Relaxed structures: MgScCuZn

The Mg and Sc atoms of MgScCuZn were arranged in different patterns on the sites that they share. All patterns used one cell of 16 atoms with 8 of these sites, and the atoms and the lattice relaxed.

MgScCuZn (F-43m), relaxed in PBEsol (VASP):
{"group": "F-43m", "cell": {"a": 6.403}, "sites": [["Cu", "4c", 0.25, 0.25, 0.25], ["Mg", "4b", 0, 0, 0.5], ["Sc", "4a", 0, 0, 0], ["Zn", "4d", 0.25, 0.25, 0.75]]}

MgScCuZn (P42/mmc), relaxed in r2SCAN (VASP):
{"group": "P4_2/mmc", "cell": {"a": 4.558, "c": 6.582}, "sites": [["Cu", "2c", 0, 0.5, 0], ["Mg", "2e", 0, 0, 0.25], ["Sc", "2f", 0.5, 0.5, 0.25], ["Zn", "2d", 0, 0.5, 0.5]]}

MgScCuZn (P42/mmc), relaxed in PBEsol (VASP):
{"group": "P4_2/mmc", "cell": {"a": 4.528, "c": 6.543}, "sites": [["Cu", "2c", 0, 0.5, 0], ["Mg", "2e", 0, 0, 0.25], ["Sc", "2f", 0.5, 0.5, 0.25], ["Zn", "2d", 0, 0.5, 0.5]]}

MgScCuZn (P-43m), relaxed in PBEsol (VASP):
{"group": "P-43m", "cell": {"a": 6.444}, "sites": [["Cu", "4e", 0.2439, 0.2439, 0.7561], ["Mg", "1b", 0.5, 0.5, 0.5], ["Mg", "3c", 0, 0.5, 0.5], ["Sc", "1a", 0, 0, 0], ["Sc", "3d", 0, 0, 0.5], ["Zn", "4e", 0.2506, 0.2506, 0.2506]]}

MgScCuZn (P4/nmm), relaxed in r2SCAN (VASP):
{"group": "P4/nmm", "origin": 2, "cell": {"a": 4.596, "c": 6.459}, "sites": [["Cu", "2c", 0.25, 0.25, 0.2425], ["Mg", "2b", 0.25, 0.75, 0.5], ["Sc", "2a", 0.25, 0.75, 0], ["Zn", "2c", 0.25, 0.25, 0.7444]]}

MgScCuZn (P4/nmm), relaxed in PBEsol (VASP):
{"group": "P4/nmm", "origin": 2, "cell": {"a": 4.575, "c": 6.413}, "sites": [["Cu", "2c", 0.25, 0.25, 0.2384], ["Mg", "2b", 0.25, 0.75, 0.5], ["Sc", "2a", 0.25, 0.75, 0], ["Zn", "2c", 0.25, 0.25, 0.7483]]}
